Tetragonal Ti8NiIrCo2 from first principles

This crystal was built from Ti4IrCo (P4/mmm) by replacing 50% of the Ir by Ni in an ordered pattern.

Method
We optimised the atoms and lattice with plane-wave PBEsol in VASP, keeping the symmetry. We then ran r2SCAN (VASP) on the result. For comparison we relaxed it with the machine-learned potential PET-OMat-S.

Computing times, on virtual CPUs of a shared Intel Xeon server
Method | k-points | One run
PBEsol (VASP) | 8×8×8 | not given
r2SCAN (VASP) | 8×8×8 | not given
PET-OMat-S | n/a | under 1 s on 1 CPU
PBEsol+DMFT (w2dynamics) | 8×8×8 | 17 min on 16 CPUs
One run is the wall time to compute the 12-atom cell from scratch, at fixed geometry with those k-points, plus any analysis of its bands, orbitals and charges, which differs between methods. DMFT's k-points and times are for primitive cells, which can have fewer atoms, and one run covers its bands and all the iterations of its loop.

The density of states is a broadened average over interpolated bands, and can be 20% or more from the value at the Fermi level itself. The spins were started parallel, and another order may lie lower.

Structure
The crystal is tetragonal (I4/mmm). Its primitive cell in extended XYZ format, in Å:
12
Lattice="-2.977 0 -2.977 -2.977 0 2.977 2.977 9.5679 0" pbc="T T T"
Ti 0 3.224 0
Ti -2.977 3.224 0
Ti 0 6.344 0
Ti -2.977 6.344 0
Ti -1.489 1.454 1.489
Ti -1.489 1.465 -1.489
Ti -1.489 8.114 1.489
Ti -1.489 8.103 -1.489
Co 0 0 0
Co -2.977 0 0
Ni -1.489 4.784 1.489
Ir -1.489 4.784 -1.489

Stability
At 0 K, PET-OMat-S finds no imaginary vibration in a supercell of 48 atoms. Its PBEsol energy of mixing from Ti4IrCo and Ti4NiCo in the P4/mmm structure is −7 meV/atom.

Properties
Property | PBEsol | PET-OMat-S | r2SCAN
Formation energy (eV/atom) | −0.419 | −0.407 | n/a
Spin moment per atom (μB) | 0.04 | n/a | 0.11
Volume per atom (Å³) | 14.13 | 14.71 | n/a
Bulk modulus (GPa) | n/a | 148 | n/a
Density of states within 0.4 eV of E_F (states/eV per atom) | 0.88 | n/a | 0.73

It has no band gap in PBEsol, and the states at the Fermi level are mainly Ti d and Co d. Dynamical mean-field theory (PBEsol+DMFT in w2dynamics; U = 7.3 eV and J = 0.88 eV on Co d; U = 8.5 eV and J = 0.93 eV on Ni d; U = 3.7 eV and J = 0.57 eV on Ti d) describes the paramagnet at 600 K. Such results depend on U and J. The paramagnet is a Fermi liquid. It has a mass enhancement of 1.3 and no large unscreened d moment.